Relaxed structures: Mg2Ge

In Mg2Ge, a fraction x of the Mg atoms was replaced by Zn. Every composition used one cell of 12 atoms with 8 of these sites, and the atoms and the lattice relaxed.

Mg2Ge (Fm-3m), relaxed in r2SCAN-L (VASP):
{"group": "Fm-3m", "cell": {"a": 6.332}, "sites": [["Ge", "4a", 0, 0, 0], ["Mg", "8c", 0.25, 0.25, 0.25]]}

Mg7ZnGe4 (P-43m), relaxed in PBEsol (our DFT code):
{"group": "P-43m", "cell": {"a": 6.308}, "sites": [["Ge", "4e", 0.2538, 0.2538, 0.7462], ["Mg", "1a", 0, 0, 0], ["Mg", "3c", 0, 0.5, 0.5], ["Mg", "3d", 0, 0, 0.5], ["Zn", "1b", 0.5, 0.5, 0.5]]}

Mg7ZnGe4 (P-43m), relaxed in WC (GPAW):
{"group": "P-43m", "cell": {"a": 6.318}, "sites": [["Ge", "4e", 0.2539, 0.2539, 0.7461], ["Mg", "1a", 0, 0, 0], ["Mg", "3c", 0, 0.5, 0.5], ["Mg", "3d", 0, 0, 0.5], ["Zn", "1b", 0.5, 0.5, 0.5]]}

Mg7ZnGe4 (P-43m), relaxed in HSE06 (our DFT code):
{"group": "P-43m", "cell": {"a": 6.335}, "sites": [["Ge", "4e", 0.2529, 0.2529, 0.7471], ["Mg", "1a", 0, 0, 0], ["Mg", "3c", 0, 0.5, 0.5], ["Mg", "3d", 0, 0, 0.5], ["Zn", "1b", 0.5, 0.5, 0.5]]}

Mg3Zn5Ge4 (P-43m), relaxed in PBEsol (our DFT code):
{"group": "P-43m", "cell": {"a": 6.078}, "sites": [["Ge", "4e", 0.2568, 0.2568, 0.2568], ["Mg", "3d", 0, 0, 0.5], ["Zn", "1a", 0, 0, 0], ["Zn", "1b", 0.5, 0.5, 0.5], ["Zn", "3c", 0, 0.5, 0.5]]}

Mg3Zn5Ge4 (P-43m), relaxed in WC (GPAW):
{"group": "P-43m", "cell": {"a": 6.088}, "sites": [["Ge", "4e", 0.2569, 0.2569, 0.2569], ["Mg", "3d", 0, 0, 0.5], ["Zn", "1a", 0, 0, 0], ["Zn", "1b", 0.5, 0.5, 0.5], ["Zn", "3c", 0, 0.5, 0.5]]}

Mg3Zn5Ge4 (P-43m), relaxed in r2SCAN+D3(BJ)-ATM (our DFT code):
{"group": "P-43m", "cell": {"a": 6.064}, "sites": [["Ge", "4e", 0.2555, 0.2555, 0.2555], ["Mg", "3d", 0, 0, 0.5], ["Zn", "1a", 0, 0, 0], ["Zn", "1b", 0.5, 0.5, 0.5], ["Zn", "3c", 0, 0.5, 0.5]]}

Mg3Zn5Ge4 (P-43m), relaxed in r2SCAN-L (VASP):
{"group": "P-43m", "cell": {"a": 6.104}, "sites": [["Ge", "4e", 0.2549, 0.2549, 0.2549], ["Mg", "3d", 0, 0, 0.5], ["Zn", "1a", 0, 0, 0], ["Zn", "1b", 0.5, 0.5, 0.5], ["Zn", "3c", 0, 0.5, 0.5]]}

Mg3Zn5Ge4 (P-43m), relaxed in HSE06 (our DFT code):
{"group": "P-43m", "cell": {"a": 6.139}, "sites": [["Ge", "4e", 0.2548, 0.2548, 0.2548], ["Mg", "3d", 0, 0, 0.5], ["Zn", "1a", 0, 0, 0], ["Zn", "1b", 0.5, 0.5, 0.5], ["Zn", "3c", 0, 0.5, 0.5]]}

Mg3Zn5Ge4 (P-43m), relaxed in LDA (SIESTA):
{"group": "P-43m", "cell": {"a": 6.016}, "sites": [["Ge", "4e", 0.2564, 0.2564, 0.2564], ["Mg", "3d", 0, 0, 0.5], ["Zn", "1a", 0, 0, 0], ["Zn", "1b", 0.5, 0.5, 0.5], ["Zn", "3c", 0, 0.5, 0.5]]}

MgZn7Ge4 (P-43m), relaxed in PBEsol (our DFT code):
{"group": "P-43m", "cell": {"a": 5.989}, "sites": [["Ge", "4e", 0.255, 0.255, 0.745], ["Mg", "1a", 0, 0, 0], ["Zn", "1b", 0.5, 0.5, 0.5], ["Zn", "3c", 0, 0.5, 0.5], ["Zn", "3d", 0, 0, 0.5]]}

MgZn7Ge4 (P-43m), relaxed in WC (GPAW):
{"group": "P-43m", "cell": {"a": 6.0}, "sites": [["Ge", "4e", 0.2552, 0.2552, 0.7448], ["Mg", "1a", 0, 0, 0], ["Zn", "1b", 0.5, 0.5, 0.5], ["Zn", "3c", 0, 0.5, 0.5], ["Zn", "3d", 0, 0, 0.5]]}

MgZn7Ge4 (P-43m), relaxed in HSE06 (our DFT code):
{"group": "P-43m", "cell": {"a": 6.062}, "sites": [["Ge", "4e", 0.2536, 0.2536, 0.7464], ["Mg", "1a", 0, 0, 0], ["Zn", "1b", 0.5, 0.5, 0.5], ["Zn", "3c", 0, 0.5, 0.5], ["Zn", "3d", 0, 0, 0.5]]}

Zn2Ge (Fm-3m), relaxed in WC (GPAW):
{"group": "Fm-3m", "cell": {"a": 5.951}, "sites": [["Ge", "4a", 0, 0, 0], ["Zn", "8c", 0.25, 0.25, 0.25]]}

Zn2Ge (Fm-3m), relaxed in r2SCAN+D3(BJ)-ATM (our DFT code):
{"group": "Fm-3m", "cell": {"a": 5.931}, "sites": [["Ge", "4a", 0, 0, 0], ["Zn", "8c", 0.25, 0.25, 0.25]]}

Zn2Ge (Fm-3m), relaxed in r2SCAN-L (VASP):
{"group": "Fm-3m", "cell": {"a": 5.988}, "sites": [["Ge", "4a", 0, 0, 0], ["Zn", "8c", 0.25, 0.25, 0.25]]}
